Crystal record: C22H2F10O2Se3 (P-1)

This crystal was built from C22H2F10O2S3 (P-1) by replacing S by Se.

Method
Structure relaxed by rVV10 in our DFT code. Also run on that structure: the hybrid HISS (our DFT code).

Computing times, on virtual CPUs of a shared AMD EPYC server
Method | k-points | One run
rVV10 (our DFT code) | 4×3×1 | 71 s on 4 CPUs
r2SCAN+D3(BJ) (VASP) | 4×3×1 | not given
MS1 (VASP) | 4×3×1 | not given
HISS (our DFT code) | 3×2×1 | 97 s on 6 CPUs
HSE06+D3(BJ) (our DFT code) | 3×2×1 | 66 s on 6 CPUs
HSE06+D3(BJ) (VASP) | 3×2×1 | not given
One run is the wall time to compute the 78-atom cell from scratch, at fixed geometry with those k-points, plus any analysis of its bands, orbitals and charges, which differs between methods. Semilocal runs correct the energies, forces and stresses of HISS (our DFT code), HSE06+D3(BJ) (our DFT code) and HSE06+D3(BJ) (VASP) for a coarse k-mesh, and a single run's time leaves them out.

The formation energy's elemental references include diamond-cubic C. HISS is a doubly range-separated hybrid on PBE, with exact exchange only at middle range.

Properties
Method | Band gap (eV) | Formation energy (eV/atom) | Volume per atom (Å³) | Bulk modulus (GPa)
rVV10 | 1.51 | −0.470 | 13.11 | 12
HISS | 2.47 | n/a | n/a | n/a

In rVV10 the gap is nearly direct; the valence edge is mainly Se p and C p; the conduction edge is mainly C p and O p. Local-orbital LDA in the program SIESTA has no result, as its relaxation didn't settle in 14 steps.

Stability
At 0 K, rVV10 finds no imaginary vibration at the zone centre, though the machine-learned potential SevenNet-l3i5+D3(BJ) finds a vibration that is very soft or unstable.

Structure
The crystal is triclinic (P-1). Its primitive cell in POSCAR format:
C22H2F10O2Se3
1.0
6.3928 -0.0281 -0.0566
-0.6658 8.9548 0.0015
-2.7348 -4.0668 17.8932
H C O F Se
4 44 4 20 6
Direct
0.6612 0.696 0.1651
0.3388 0.304 0.8349
0.5224 0.9064 0.8438
0.4776 0.0936 0.1562
0.9407 0.733 0.0255
0.0593 0.267 0.9745
0.7634 0.7382 0.062
0.2366 0.2618 0.938
0.785 0.6925 0.1308
0.215 0.3075 0.8692
0.9821 0.645 0.1513
0.0179 0.355 0.8487
0.0814 0.598 0.2176
0.9186 0.402 0.7824
0.9548 0.5726 0.2769
0.0452 0.4274 0.7231
0.7508 0.4909 0.2618
0.2492 0.5091 0.7382
0.6471 0.4605 0.3188
0.3529 0.5395 0.6812
0.7431 0.5157 0.3934
0.2569 0.4843 0.6066
0.9443 0.6001 0.4105
0.0557 0.3999 0.5895
0.0479 0.6259 0.3528
0.9521 0.3741 0.6472
0.9127 0.783 0.9576
0.0873 0.217 0.0424
0.7105 0.8266 0.9354
0.2895 0.1734 0.0646
0.6744 0.874 0.8671
0.3256 0.126 0.1329
0.8514 0.8754 0.8324
0.1486 0.1246 0.1676
0.896 0.9092 0.7624
0.104 0.0908 0.2376
0.7205 0.9344 0.7033
0.2795 0.0656 0.2967
0.7135 0.8563 0.6287
0.2865 0.1437 0.3713
0.5493 0.8653 0.5714
0.4507 0.1347 0.4286
0.3886 0.9575 0.5869
0.6114 0.0425 0.4131
0.3947 0.0402 0.6598
0.6053 0.9598 0.3402
0.5565 0.0257 0.7165
0.4435 0.9743 0.2835
0.2744 0.5828 0.2267
0.7256 0.4172 0.7733
0.0802 0.9059 0.7487
0.9198 0.0941 0.2513
0.649 0.4329 0.1905
0.351 0.5671 0.8095
0.4559 0.3751 0.3026
0.5441 0.6249 0.6974
0.6412 0.4864 0.4479
0.3588 0.5136 0.5521
0.0354 0.6571 0.4826
0.9646 0.3429 0.5174
0.2401 0.7115 0.372
0.7599 0.2885 0.628
0.8591 0.7603 0.6109
0.1409 0.2397 0.3891
0.5433 0.7842 0.5011
0.4567 0.2158 0.4989
0.2296 0.9677 0.5321
0.7704 0.0323 0.4679
0.2455 0.1349 0.6745
0.7545 0.8651 0.3255
0.5523 0.1074 0.7865
0.4477 0.8926 0.2135
0.5307 0.8134 0.0078
0.4693 0.1866 0.9922
0.166 0.6553 0.08
0.834 0.3447 0.92
0.0892 0.8055 0.8868
0.9108 0.1945 0.1132